HfSnSe3Te (P3m1)

The starting structure is that of HfSe2 (P-3m1), with 1/4 of the Se replaced by Te and 1/2 of the Hf replaced by Sn in one ordered arrangement.

How was it computed?
We optimised the atoms and lattice with plane-wave PBE+D3(BJ) in VASP, keeping the symmetry. For comparison we relaxed it with r2SCAN+rVV10 (VASP).

Computing times, on virtual CPUs of a shared server
Method | k-points | One run
PBE+D3(BJ) (VASP) | 11×11×3 | not given
r2SCAN+rVV10 (VASP) | 11×11×3 | not given
r2SCAN (GPAW) | 11×11×3 | 98 s on 8 CPUs
One run is the wall time to compute the 6-atom cell from scratch, at fixed geometry with those k-points, plus any analysis of its bands, orbitals and charges, which differs between methods.

The density of states is a broadened average over interpolated bands, and can be 20% or more from the value at the Fermi level itself.

What does the calculation predict?
Formation energy (eV/atom): PBE+D3(BJ) gives −0.720, r2SCAN+rVV10 gives −0.850
Density of states within 0.4 eV of E_F (states/eV per atom): PBE+D3(BJ) gives 0.15, r2SCAN+rVV10 gives 0.10

Where are the atoms?
Trigonal, P3m1 (No. 156), with a = 3.816 Å, c = 12.420 Å
Se 1c (2/3, 1/3, 0.3743), 1c (2/3, 1/3, 0.8663), 1b (1/3, 2/3, 0.6325)
Sn 1a (0, 0, 0.5037)
Te 1b (1/3, 2/3, 0.1368)
Hf 1a (0, 0, 0.9864)